Relaxed structures: In5Al2P7

In In5Al2P7, one In atom in 10 (site 3 of 5) was replaced by Mg, Ga or Cd. All runs used one cell of 28 atoms, in which the atoms and the lattice relaxed.

In5Al2P7 (P1), relaxed in HSE06 (VASP):
28
Lattice="-6.7643 2.0393 0.0015 0.0002 8.1579 -0.0002 1.2327 -4.0786 -12.1827" pbc="T T T"
In -5.505 2.04 -12.129
In -5.505 6.119 -12.129
P 0.666 -2.039 -10.736
P 0.666 2.04 -10.736
In -1.88 -2.039 -10.495
In -1.88 2.04 -10.495
P -2.588 0.001 -9.161
P -2.588 4.08 -9.161
Al -4.907 0 -8.689
Al -4.907 4.079 -8.689
P -5.45 2.04 -7.516
P -5.45 6.118 -7.516
In -1.193 0 -7.029
In -1.193 4.079 -7.029
P -1.797 2.039 -5.662
P -1.797 6.118 -5.663
In -4.297 2.039 -5.223
In -4.297 6.118 -5.223
P -4.883 4.079 -3.817
P -4.883 8.158 -3.817
In -0.635 2.039 -3.412
In -0.635 6.118 -3.412
P -1.36 0 -2.088
P -1.36 4.079 -2.088
Al -3.704 4.079 -1.758
Al -3.704 8.158 -1.758
P -4.261 2.039 -0.598
P -4.261 6.118 -0.598

Mg substituting for In (site 3 of 5) in In5Al2P7 (P1), 1 in 10, relaxed in r2SCAN (our DFT code):
28
Lattice="-6.779 2.0203 0.0213 0.0009 8.0842 0 1.2704 -4.042 -12.2638" pbc="T T T"
In -5.477 2.021 -12.18
In -5.482 6.064 -12.192
P 0.69 -2.023 -10.796
P 0.699 2.025 -10.788
In -1.857 -1.998 -10.559
In -1.856 1.998 -10.543
P -2.563 -0.008 -9.188
P -2.558 4.05 -9.204
Al -4.868 0.021 -8.728
Al -4.88 4.022 -8.707
P -5.442 2.019 -7.549
P -5.442 6.066 -7.549
Mg -1.139 0.001 -7.115
In -1.175 4.039 -7.053
P -1.785 1.984 -5.688
P -1.79 6.098 -5.695
In -4.279 2.025 -5.283
In -4.275 6.056 -5.258
P -4.896 4.037 -3.819
P -4.894 8.087 -3.83
In -0.641 2.03 -3.452
In -0.639 6.054 -3.46
P -1.364 -0.003 -2.092
P -1.365 4.044 -2.075
Al -3.717 4.042 -1.758
Al -3.714 8.082 -1.768
P -4.276 2.016 -0.591
P -4.27 6.067 -0.583

Mg substituting for In (site 3 of 5) in In5Al2P7 (P1), 1 in 10, relaxed in PBEsol (our DFT code):
28
Lattice="-6.7503 2.013 0.0219 0.0011 8.0557 0.0002 1.2661 -4.028 -12.2125" pbc="T T T"
In -5.451 2.015 -12.125
In -5.458 6.041 -12.141
P 0.686 -2.017 -10.754
P 0.695 2.019 -10.744
In -1.848 -1.993 -10.521
In -1.848 1.993 -10.5
P -2.547 -0.01 -9.154
P -2.539 4.037 -9.166
Al -4.847 0.019 -8.688
Al -4.855 4.01 -8.667
P -5.413 2.011 -7.513
P -5.423 6.044 -7.512
Mg -1.13 0.001 -7.088
In -1.173 4.024 -7.016
P -1.777 1.973 -5.663
P -1.784 6.08 -5.672
In -4.259 2.019 -5.256
In -4.258 6.033 -5.235
P -4.879 4.023 -3.807
P -4.877 8.057 -3.821
In -0.639 2.024 -3.435
In -0.638 6.031 -3.445
P -1.353 -0.004 -2.085
P -1.353 4.03 -2.063
Al -3.699 8.053 -1.763
Al -3.702 4.029 -1.749
P -4.26 2.007 -0.589
P -4.254 6.046 -0.577

Mg substituting for In (site 3 of 5) in In5Al2P7 (P1), 1 in 10, relaxed in HSE06 (our DFT code):
28
Lattice="-6.7881 2.0182 0.0177 -0.0004 8.0714 0.0121 1.2607 -4.0541 -12.2478" pbc="T T T"
In -5.495 2.005 -12.166
In -5.502 6.04 -12.17
P 0.675 -2.038 -10.782
P 0.686 2.003 -10.767
In -1.867 -2.009 -10.55
In -1.866 1.979 -10.526
P -2.579 -0.028 -9.173
P -2.572 4.024 -9.182
Al -4.885 0.011 -8.724
Al -4.898 4.004 -8.694
P -5.456 2.001 -7.534
P -5.461 6.043 -7.529
Mg -1.142 -0.005 -7.117
In -1.182 4.024 -7.045
P -1.795 1.969 -5.667
P -1.805 6.074 -5.669
In -4.289 2.017 -5.276
In -4.291 6.043 -5.245
P -4.906 4.022 -3.811
P -4.905 8.066 -3.815
In -0.639 2.026 -3.442
In -0.639 6.047 -3.444
P -1.367 -0.006 -2.087
P -1.367 4.034 -2.066
Al -3.719 4.038 -1.755
Al -3.718 8.071 -1.758
P -4.284 2.011 -0.587
P -4.278 6.056 -0.571

Ga substituting for In (site 3 of 5) in In5Al2P7 (P1), 1 in 10, relaxed in r2SCAN (our DFT code):
28
Lattice="-6.7331 2.0306 0.001 0.0004 8.1235 0.0004 1.2256 -4.0623 -12.1317" pbc="T T T"
In -5.487 2.024 -12.111
In -5.475 6.097 -12.072
P 0.674 -2.023 -10.674
P 0.654 2.022 -10.701
In -1.874 -2.009 -10.387
In -1.877 2.006 -10.414
P -2.614 4.049 -9.11
P -2.534 0.011 -8.972
Al -4.894 0.016 -8.614
Al -4.93 4.044 -8.639
P -5.576 2.03 -7.458
P -5.434 6.091 -7.484
Ga -1.198 0.002 -6.99
In -1.2 4.061 -7
P -1.776 1.931 -5.73
P -1.749 6.194 -5.72
In -4.281 2.008 -5.235
In -4.245 6.114 -5.216
P -4.826 4.059 -3.829
P -4.846 8.125 -3.782
In -0.621 2.01 -3.464
In -0.63 6.114 -3.438
P -1.341 0.008 -2.083
P -1.346 4.054 -2.139
Al -3.676 4.056 -1.759
Al -3.673 8.128 -1.723
P -4.22 2.044 -0.563
P -4.227 6.079 -0.582

Ga substituting for In (site 3 of 5) in In5Al2P7 (P1), 1 in 10, relaxed in PBEsol (our DFT code):
28
Lattice="-6.7076 2.0247 -0.0008 0 8.0988 0.0002 1.218 -4.0498 -12.0766" pbc="T T T"
In -5.47 2.018 -12.058
In -5.457 6.08 -12.018
P 0.648 2.016 -10.657
P 0.665 -2.016 -10.629
In -1.871 1.999 -10.369
In -1.869 -2.001 -10.34
P -2.602 4.036 -9.072
P -2.523 0.012 -8.934
Al -4.877 0.018 -8.575
Al -4.914 4.03 -8.598
P -5.557 2.024 -7.422
P -5.416 6.073 -7.449
Ga -1.195 0.002 -6.957
In -1.197 4.049 -6.968
P -1.773 1.927 -5.705
P -1.746 6.173 -5.694
In -4.266 2.002 -5.212
In -4.231 6.096 -5.194
P -4.811 4.047 -3.818
P -4.831 8.1 -3.77
In -0.619 2.004 -3.45
In -0.629 6.096 -3.423
P -1.332 0.009 -2.074
P -1.337 4.041 -2.131
Al -3.664 4.044 -1.751
Al -3.661 8.104 -1.714
P -4.205 2.038 -0.558
P -4.213 6.061 -0.579

Ga substituting for In (site 3 of 5) in In5Al2P7 (P1), 1 in 10, relaxed in HSE06 (VASP):
28
Lattice="-6.7271 2.0281 0.0012 0.001 8.1157 0.0003 1.2247 -4.0581 -12.1212" pbc="T T T"
In -5.481 2.022 -12.098
In -5.47 6.091 -12.062
P 0.672 -2.021 -10.668
P 0.655 2.021 -10.694
In -1.872 -2.007 -10.38
In -1.874 2.006 -10.406
P -2.607 4.046 -9.102
P -2.531 0.011 -8.971
Al -4.889 0.015 -8.609
Al -4.923 4.04 -8.633
P -5.565 2.028 -7.45
P -5.43 6.085 -7.475
Ga -1.197 0.002 -6.983
In -1.198 4.057 -6.994
P -1.775 1.933 -5.721
P -1.749 6.183 -5.712
In -4.277 2.007 -5.228
In -4.242 6.107 -5.211
P -4.824 4.055 -3.826
P -4.843 8.117 -3.782
In -0.622 2.009 -3.459
In -0.63 6.107 -3.434
P -1.339 0.008 -2.083
P -1.342 4.051 -2.135
Al -3.672 4.052 -1.757
Al -3.669 8.12 -1.723
P -4.218 2.041 -0.561
P -4.224 6.073 -0.579

Cd substituting for In (site 3 of 5) in In5Al2P7 (P1), 1 in 10, relaxed in r2SCAN (our DFT code):
28
Lattice="-6.7813 2.0224 0.0205 0.0014 8.0943 0 1.2692 -4.047 -12.2735" pbc="T T T"
In -5.48 2.024 -12.187
In -5.485 6.07 -12.201
P 0.692 -2.025 -10.807
P 0.7 2.028 -10.798
In -1.855 -2.007 -10.578
In -1.854 2.008 -10.563
P -2.572 -0.007 -9.224
P -2.56 4.054 -9.218
Al -4.876 0.014 -8.738
Al -4.881 4.032 -8.722
P -5.42 2.021 -7.558
P -5.438 6.072 -7.553
Cd -1.147 0.003 -7.125
In -1.169 4.045 -7.078
P -1.789 2.013 -5.676
P -1.796 6.08 -5.683
In -4.29 2.028 -5.275
In -4.287 6.062 -5.255
P -4.901 4.041 -3.82
P -4.894 8.095 -3.835
In -0.64 2.033 -3.436
In -0.636 6.061 -3.447
P -1.366 -0.004 -2.093
P -1.366 4.05 -2.07
Al -3.719 4.048 -1.758
Al -3.715 8.091 -1.772
P -4.279 2.017 -0.598
P -4.274 6.076 -0.589

Cd substituting for In (site 3 of 5) in In5Al2P7 (P1), 1 in 10, relaxed in PBEsol (our DFT code):
28
Lattice="-6.7514 2.0143 0.0195 0.0013 8.0614 -0.0003 1.2621 -4.0302 -12.2169" pbc="T T T"
In -5.457 2.017 -12.132
In -5.462 6.046 -12.147
P 0.687 -2.017 -10.758
P 0.692 2.02 -10.75
In -1.848 -1.998 -10.53
In -1.847 1.999 -10.514
P -2.552 -0.007 -9.171
P -2.546 4.039 -9.176
Al -4.855 0.015 -8.694
Al -4.863 4.016 -8.678
P -5.411 2.013 -7.517
P -5.418 6.048 -7.515
Cd -1.143 0.002 -7.089
In -1.168 4.028 -7.041
P -1.781 1.994 -5.658
P -1.787 6.067 -5.665
In -4.269 2.02 -5.253
In -4.267 6.037 -5.232
P -4.881 4.025 -3.809
P -4.875 8.063 -3.825
In -0.638 2.025 -3.425
In -0.634 6.036 -3.436
P -1.354 -0.004 -2.086
P -1.355 4.034 -2.063
Al -3.703 4.032 -1.751
Al -3.7 8.059 -1.766
P -4.261 2.009 -0.592
P -4.256 6.051 -0.583

Cd substituting for In (site 3 of 5) in In5Al2P7 (P1), 1 in 10, relaxed in HSE06 (VASP):
28
Lattice="-6.7789 2.021 0.0151 0.0017 8.0895 0.0125 1.2533 -4.0636 -12.2403" pbc="T T T"
In -5.492 2.008 -12.153
In -5.498 6.051 -12.162
P 0.672 -2.043 -10.781
P 0.684 2.009 -10.763
In -1.869 -2.025 -10.555
In -1.865 1.99 -10.529
P -2.589 -0.03 -9.206
P -2.571 4.032 -9.186
Al -4.889 0.003 -8.725
Al -4.893 4.018 -8.697
P -5.421 2.004 -7.534
P -5.448 6.054 -7.526
Cd -1.156 -0.005 -7.112
In -1.179 4.032 -7.057
P -1.795 2.004 -5.645
P -1.807 6.055 -5.65
In -4.292 2.021 -5.259
In -4.297 6.052 -5.235
P -4.901 4.03 -3.807
P -4.896 8.081 -3.818
In -0.639 2.034 -3.417
In -0.636 6.059 -3.424
P -1.366 -0.007 -2.088
P -1.364 4.046 -2.057
Al -3.714 4.047 -1.752
Al -3.713 8.087 -1.761
P -4.28 2.013 -0.598
P -4.273 6.071 -0.579
